Relaxed structures: Ge2BiSbTe5

The Sb and Bi atoms of Ge2BiSbTe5 were arranged in different patterns on the sites that they share. All patterns used one cell of 18 atoms with 4 of these sites, and the atoms and the lattice relaxed.

Ge2BiSbTe5 (P1), relaxed in PBE (Quantum ESPRESSO):
18
Lattice="0.0024 -3.0307 6.8388 6.8948 3.0134 -0.0128 -0.1684 9.4147 6.9816" pbc="T T T"
Sb 5.426 3.131 2.955
Te 1.393 0.018 4.006
Bi 1.459 3.201 4.117
Te 4.235 2.914 5.555
Te 4.15 9.136 5.627
Te -0.042 3.087 6.899
Ge 6.808 3.269 7.026
Te -0.128 9.31 6.97
Ge 6.722 9.492 7.097
Te 2.716 -0.046 8.099
Ge 2.408 3.342 8.248
Te 2.631 6.177 8.17
Ge 2.323 9.565 8.32
Te 5.493 3.093 9.502
Te 5.408 9.316 9.573
Sb 5.343 6.323 9.866
Te 1.311 3.21 10.916
Bi 1.376 6.393 11.027

Ge2BiSbTe5 (P1), P1 order with 67% unlike pairs, relaxed in PBE (Quantum ESPRESSO):
18
Lattice="-0.1205 -3.1157 6.8563 7.0003 3.212 -0.0851 0.0728 9.2957 6.8362" pbc="T T T"
Sb 5.534 3.189 2.892
Bi 1.499 3.012 3.99
Te 1.437 -0.029 4.055
Te 4.33 3.382 5.495
Te 4.312 9.551 5.557
Te -0.047 -3.056 6.823
Ge 6.857 3 6.816
Te 0.035 3.189 6.845
Ge 6.855 9.256 6.818
Te 2.733 0.152 8.096
Te 2.759 6.326 8.113
Ge 2.466 2.996 8.204
Ge 2.554 9.17 8.17
Te 5.595 3.174 9.35
Te 5.704 9.452 9.396
Bi 5.463 6.255 9.74
Sb 1.429 6.114 10.818
Te 1.469 3.149 10.905

Ge2BiSbTe5 (P1), P1 order with 33% unlike pairs, relaxed in PBE (Quantum ESPRESSO):
18
Lattice="-0.1145 -3.1136 6.8556 6.996 3.2115 -0.0785 0.0774 9.2986 6.8396" pbc="T T T"
Sb 5.51 3.173 2.924
Sb 1.467 3.02 3.948
Te 1.427 0.052 4.05
Te 1.598 6.178 4.057
Te 4.272 3.303 5.507
Ge 6.812 3.023 6.827
Te 0.058 3.178 6.824
Ge 6.9 9.239 6.829
Te -0.06 -3.038 6.852
Te 2.695 0.127 8.149
Te 2.807 6.354 8.061
Ge 2.471 2.98 8.206
Ge 2.564 9.191 8.169
Te 5.615 3.179 9.395
Te 5.687 9.458 9.377
Bi 5.498 6.27 9.719
Bi 1.476 6.109 10.856
Te 4.256 6.53 12.416
